Relaxed structures: BaZnO2

In BaZnO2 at 0.5 GPa, every Ba atom was replaced by Ca, Sr or Pb. Each began in the structure of BaZnO2, and the atoms and the lattice relaxed at 0.5 GPa within its symmetry.

BaZnO2 (P3m1), at 0.5 GPa, relaxed in PBE (VASP):
{"group": "P3m1", "cell": {"a": 3.761, "c": 6.195}, "sites": [["Ba", "1b", "1/3", "2/3", 0.5008], ["O", "1a", 0, 0, 0.322], ["O", "1b", "1/3", "2/3", 0.9272], ["Zn", "1a", 0, 0, 0.0107]]}

CaZnO2 (P3m1), at 0.5 GPa, relaxed in PBE (VASP):
{"group": "P3m1", "cell": {"a": 3.557, "c": 5.494}, "sites": [["Ca", "1b", "1/3", "2/3", 0.4893], ["O", "1a", 0, 0, 0.3602], ["O", "1b", "1/3", "2/3", 0.9083], ["Zn", "1a", 0, 0, 0.0028]]}

SrZnO2 (P3m1), at 0.5 GPa, relaxed in PBE (VASP):
{"group": "P3m1", "cell": {"a": 3.677, "c": 5.804}, "sites": [["O", "1a", 0, 0, 0.3413], ["O", "1b", "1/3", "2/3", 0.9182], ["Sr", "1b", "1/3", "2/3", 0.4935], ["Zn", "1a", 0, 0, 0.0075]]}

PbZnO2 (P3m1), at 0.5 GPa, relaxed in PBE (VASP):
{"group": "P3m1", "cell": {"a": 3.456, "c": 6.402}, "sites": [["O", "1a", 0, 0, 0.3221], ["O", "1b", "1/3", "2/3", 0.934], ["Pb", "1b", "1/3", "2/3", 0.5047], ["Zn", "1a", 0, 0, 0.9999]]}
